Relaxed structures: CdGeSb2Te5

Biaxial strain was applied to CdGeSb2Te5 in the (0001) plane. Positive strain is tensile. Indices refer to the conventional cell of the ordered crystal (P3m1). The atoms and the rest of the lattice relaxed, so that the only stress is the imposed one.

CdGeSb2Te5 (P3m1), -0.75% biaxial strain in the (0001) plane, relaxed in rev-vdW-DF2 (Quantum ESPRESSO):
{"group": "P3m1", "cell": {"a": 4.288, "c": 17.039}, "sites": [["Cd", "1c", "2/3", "1/3", 0.101], ["Ge", "1b", "1/3", "2/3", 0.8966], ["Sb", "1a", 0, 0, 0.32], ["Sb", "1a", 0, 0, 0.6816], ["Te", "1a", 0, 0, 0.998], ["Te", "1b", "1/3", "2/3", 0.202], ["Te", "1b", "1/3", "2/3", 0.5804], ["Te", "1c", "2/3", "1/3", 0.4209], ["Te", "1c", "2/3", "1/3", 0.7996]]}

CdGeSb2Te5 (P3m1), -1.5% biaxial strain in the (0001) plane, relaxed in rev-vdW-DF2 (Quantum ESPRESSO):
{"group": "P3m1", "cell": {"a": 4.256, "c": 17.172}, "sites": [["Cd", "1c", "2/3", "1/3", 0.101], ["Ge", "1b", "1/3", "2/3", 0.8968], ["Sb", "1a", 0, 0, 0.3201], ["Sb", "1a", 0, 0, 0.6815], ["Te", "1a", 0, 0, 0.9978], ["Te", "1b", "1/3", "2/3", 0.2022], ["Te", "1b", "1/3", "2/3", 0.58], ["Te", "1c", "2/3", "1/3", 0.4213], ["Te", "1c", "2/3", "1/3", 0.7994]]}

CdGeSb2Te5 (P3m1), -2.25% biaxial strain in the (0001) plane, relaxed in rev-vdW-DF2 (Quantum ESPRESSO):
{"group": "P3m1", "cell": {"a": 4.223, "c": 17.309}, "sites": [["Cd", "1c", "2/3", "1/3", 0.101], ["Ge", "1b", "1/3", "2/3", 0.8968], ["Sb", "1a", 0, 0, 0.3199], ["Sb", "1a", 0, 0, 0.6817], ["Te", "1a", 0, 0, 0.9976], ["Te", "1b", "1/3", "2/3", 0.2021], ["Te", "1b", "1/3", "2/3", 0.5802], ["Te", "1c", "2/3", "1/3", 0.4213], ["Te", "1c", "2/3", "1/3", 0.7994]]}

CdGeSb2Te5 (P3m1), -2.25% biaxial strain in the (0001) plane, other dimensions held, relaxed in rev-vdW-DF2 (Quantum ESPRESSO):
{"group": "P3m1", "cell": {"a": 4.223, "c": 16.896}, "sites": [["Cd", "1c", "2/3", "1/3", 0.1013], ["Ge", "1b", "1/3", "2/3", 0.8963], ["Sb", "1a", 0, 0, 0.3219], ["Sb", "1a", 0, 0, 0.6797], ["Te", "1a", 0, 0, 0.9975], ["Te", "1b", "1/3", "2/3", 0.2034], ["Te", "1b", "1/3", "2/3", 0.5764], ["Te", "1c", "2/3", "1/3", 0.4251], ["Te", "1c", "2/3", "1/3", 0.7984]]}
